Relaxed structures: In3SnBi

In In3SnBi, one Sn atom in 6 was replaced by Sb or Pb. All runs used one cell of 30 atoms, in which the atoms and the lattice relaxed.

In3SnBi (P-1), relaxed in r2SCAN:
{"group": "P-1", "cell": {"a": 4.865, "b": 5.012, "c": 12.063, "alpha": 89.94, "beta": 78.46, "gamma": 89.34}, "sites": [["Bi", "2i", 0.4281, 0.2483, 0.1403], ["In", "2i", 0.043, 0.2501, 0.9113], ["In", "2i", 0.1574, 0.75, 0.6865], ["In", "2i", 0.3494, 0.7486, 0.3056], ["Sn", "2i", 0.2288, 0.2492, 0.5342]]}

In3SnBi (P-1), relaxed in PBEsol:
{"group": "P-1", "cell": {"a": 4.891, "b": 4.94, "c": 11.473, "alpha": 89.58, "beta": 77.72, "gamma": 89.73}, "sites": [["Bi", "2i", 0.4381, 0.7498, 0.1175], ["In", "2i", 0.0495, 0.7489, 0.9007], ["In", "2i", 0.1551, 0.248, 0.6927], ["In", "2i", 0.3477, 0.2485, 0.3062], ["Sn", "2i", 0.2412, 0.7486, 0.5131]]}

Sb substituting for Sn in In3SnBi (P-1), 1 in 6, relaxed in r2SCAN:
30
Lattice="-4.9131 5.0266 0.0219 -9.8074 -5.0048 0.0417 2.5023 -0.0026 11.7848" pbc="T T T"
In -4.927 1.229 1.001
In -9.748 1.323 0.959
In -9.82 -3.754 1.114
Bi -7.352 -1.249 1.7
Bi -2.428 -1.245 1.704
Bi -12.276 -1.241 1.773
In -7.25 -3.73 3.616
In -2.528 1.241 3.629
In -4.888 -1.256 3.731
In -9.773 -1.152 3.687
In -7.342 1.254 3.668
In -4.919 3.687 3.726
Sb -9.775 -3.734 5.256
Sn -4.902 1.231 5.571
Sn -9.779 1.265 5.573
Sn -2.419 3.788 6.349
Sn -2.447 -1.278 6.393
Sn -7.339 -1.213 6.409
In -7.34 -3.746 8.139
In -2.38 1.268 8.098
In -7.349 1.264 8.214
In -4.859 3.781 8.202
In -9.791 -1.25 8.254
In -4.888 -1.258 8.262
Bi -9.82 1.243 10.221
Bi 0.053 1.249 10.173
Bi -4.825 1.279 10.165
In -2.387 -1.226 10.636
In -2.42 3.778 10.738
In -7.355 -1.26 10.764

Sb substituting for Sn in In3SnBi (P-1), 1 in 6, relaxed in PBEsol:
30
Lattice="-4.8458 4.986 0.0343 -9.7323 -5.0222 0.0456 2.4625 0.0237 11.1931" pbc="T T T"
In -4.877 1.22 1.103
In -9.678 1.255 1.093
In -9.734 -3.767 1.168
Bi -7.31 -1.281 1.392
Bi -2.417 -1.241 1.38
Bi -12.172 -1.28 1.476
In -7.218 -3.749 3.429
In -2.484 1.231 3.442
In -4.857 -1.252 3.496
In -9.699 -1.196 3.503
In -7.277 1.226 3.459
In -4.859 3.694 3.524
Sb -9.693 -3.737 5.264
Sn -9.691 1.233 5.527
Sn -4.848 1.242 5.511
Sn -2.438 -1.284 5.818
Sn -7.274 -1.245 5.836
Sn -2.398 3.758 5.818
In -2.349 1.241 7.72
In -7.319 -3.75 7.764
In -9.702 -1.271 7.847
In -7.271 1.231 7.827
In -4.815 3.775 7.812
In -4.846 -1.255 7.853
Bi -9.711 1.225 9.916
Bi -4.783 1.27 9.854
Bi 0.039 1.264 9.879
In -2.394 -1.245 10.099
In -2.382 3.754 10.127
In -7.28 -1.252 10.16

Pb substituting for Sn in In3SnBi (P-1), 1 in 6, relaxed in r2SCAN:
30
Lattice="-4.9047 5.0357 0.0367 -9.7413 -4.9677 0.0664 2.4651 -0.0055 11.8172" pbc="T T T"
In -4.921 1.309 1.016
In -9.811 -3.759 1.178
In -9.78 1.315 1.181
Bi -12.242 -1.178 1.698
Bi -7.269 -1.189 1.699
Bi -2.448 -1.241 1.661
In -7.315 -3.715 3.633
In -2.491 1.294 3.594
In -9.752 -1.206 3.688
In -7.302 1.289 3.671
In -4.899 3.754 3.731
In -4.837 -1.227 3.751
Sn -9.758 1.273 5.531
Sn -4.877 1.266 5.559
Pb -9.764 -3.711 5.658
Sn -7.283 -1.224 6.345
Sn -2.458 -1.215 6.367
Sn -2.426 3.789 6.382
In -7.335 1.279 8.14
In -7.209 -3.706 8.202
In -2.496 1.282 8.211
In -9.684 -1.189 8.297
In -4.875 -1.233 8.267
In -4.889 3.753 8.254
Bi 0.055 1.25 10.144
Bi -4.933 1.254 10.22
Bi -9.686 1.307 10.266
In -2.393 3.807 10.736
In -2.373 -1.233 10.787
In -7.262 -1.258 10.937

Pb substituting for Sn in In3SnBi (P-1), 1 in 6, relaxed in PBEsol:
30
Lattice="-4.8926 4.7835 0.0469 -9.8319 -4.8302 0.0546 2.4778 0.0391 11.5299" pbc="T T T"
In -9.829 -3.626 1.23
In -9.795 1.183 1.224
In -4.901 1.181 1.171
Bi -2.447 -1.206 1.301
Bi -12.267 -1.243 1.361
Bi -7.343 -1.222 1.355
In -9.807 -1.19 3.549
In -4.893 -1.195 3.547
In -4.886 3.571 3.528
In -7.343 -3.627 3.578
In -7.352 1.19 3.609
In -2.482 1.193 3.558
Pb -9.821 -3.61 5.741
Sn -9.796 1.188 5.726
Sn -4.907 1.204 5.7
Sn -7.336 -1.196 5.927
Sn -2.459 -1.207 5.907
Sn -2.429 3.605 5.923
In -4.893 -1.193 8.02
In -7.332 -3.596 8.089
In -9.794 -1.164 8.074
In -7.353 1.184 8.093
In -2.466 1.205 8.07
In -4.876 3.574 8.053
Bi 0.017 1.232 10.228
Bi -9.794 1.211 10.34
Bi -4.903 1.199 10.29
In -2.437 -1.184 10.4
In -2.427 3.625 10.422
In -7.35 -1.202 10.454
